Computed properties of Ba2UAg2S5 (C2/m)

Ba2UAg2S5 was modelled from Ba2UCu2S5 (C2/m) by replacing Cu by Ag.

Our DFT code relaxed the cell in PBEsol, with our DFT code's soft PAW datasets, plane waves to 420 eV, Gaussian smearing of 0.02 eV. That geometry also served for the hybrid HSE06 (VASP).

Computing times, on virtual CPUs of a shared AMD EPYC server
Method | k-points | One run
PBEsol (our DFT code) | 6×6×6 | 92 s on 2 CPUs
r2SCAN (our DFT code) | 6×6×6 | 66 s on 8 CPUs
HSE06 (VASP) | 4×4×4 | not given
One run is the wall time to compute the 10-atom cell from scratch, at fixed geometry with those k-points, plus any analysis of its bands, orbitals and charges, which differs between methods.

The formation energy's elemental references include the S8 molecule. In compounds of U, Np and Pu the orbital moment opposes the spin and is usually the larger, so a spin moment doesn't compare with a measured moment. Spin-orbit coupling is strong in a 5f shell, and a method leaves it out unless its name or settings say otherwise. Spin-orbit coupling splits 5f bands by about 1 eV, so the gaps, masses and densities of states of a method without it are rough. PBEsol: Without a Hubbard U, the 5f levels lie too near the Fermi level, and PBEsol's volumes for magnetic 5f compounds are typically 4 to 5% below the measured ones. HSE06: A partly filled 5f shell can settle in one of several states, which need not be the lowest, nor the same in every cell. Bulk Ba2UAg2S5 was computed with parallel spins. At its relaxed geometry under PBEsol, the lower of two antiparallel starts ends within 15 meV per magnetic atom, so the true order is left open.

Method | Band gap (eV) | Formation energy (eV/atom) | Spin moment per atom (μB) | Volume per atom (Å³)
PBEsol | 0.02 | −1.358 | 0.20 | 24.25
HSE06 | 1.87 | n/a | 0.20 | n/a

The PBEsol gap is so narrow that the bands may be crossed or inverted.

At 0 K, PBEsol finds no imaginary vibration at the zone centre.

The crystal is monoclinic (C2/m). Its primitive cell in POSCAR format:
Ba2UAg2S5
1.0
0 -4.1157 0
-6.8442 2.0579 0.2084
-2.485 2.0579 -8.534
S Ag Ba U
5 2 2 1
Direct
0.6098 0.2749 0.9447
0.8346 0.9578 0.7115
0.3902 0.7251 0.0553
0.5 0.5 0.5
0.1654 0.0422 0.2885
0.4274 0.1659 0.6889
0.5726 0.8341 0.3111
0.8325 0.3873 0.2778
0.1675 0.6127 0.7222
0 0 0